Relaxed structures: CrTaO4

Biaxial strain was applied to CrTaO4 in the (110) plane. Positive strain is tensile. Indices refer to the conventional cell of the ordered crystal (I41md). On the tetragonal axes of the simpler crystal in which Cr and Ta aren't told apart, (110) is of the type {100}. The atoms and the rest of the lattice relaxed, so that the only stress is the imposed one.

CrTaO4 (I41md), +0.8% biaxial strain in the (110) plane, spin-polarized, relaxed in PBEsol (VASP):
{"group": "Fdd2", "cell": {"a": 9.207, "b": 9.375, "c": 6.017}, "sites": [["Cr", "8a", 0, 0, 0.2505], ["O", "16b", 0.0991, 0.404, 0.9982], ["O", "16b", 0.102, 0.4014, 0.4958], ["Ta", "8a", 0, 0, 0.7614]]}

CrTaO4 (I41md), +1.6% biaxial strain in the (110) plane, spin-polarized, relaxed in PBEsol (VASP):
{"group": "Fdd2", "cell": {"a": 9.115, "b": 9.45, "c": 6.065}, "sites": [["Cr", "8a", 0, 0, 0.2506], ["O", "16b", 0.1, 0.4054, 0.9986], ["O", "16b", 0.1031, 0.403, 0.4953], ["Ta", "8a", 0, 0, 0.7615]]}

CrTaO4 (I41md), +2.4% biaxial strain in the (110) plane, spin-polarized, relaxed in PBEsol (VASP):
{"group": "Fdd2", "cell": {"a": 9.024, "b": 9.524, "c": 6.112}, "sites": [["Cr", "8a", 0, 0, 0.7493], ["O", "16b", 0.1007, 0.0935, 0.501], ["O", "16b", 0.1041, 0.0957, 0.0052], ["Ta", "8a", 0, 0, 0.2383]]}

CrTaO4 (I41md), +2.4% biaxial strain in the (110) plane, other dimensions held, spin-polarized, relaxed in PBEsol (VASP):
{"group": "Fdd2", "cell": {"a": 9.301, "b": 9.524, "c": 6.112}, "sites": [["Cr", "8a", 0, 0, 0.7493], ["O", "16b", 0.0983, 0.096, 0.4997], ["O", "16b", 0.1009, 0.0978, 0.0063], ["Ta", "8a", 0, 0, 0.2388]]}
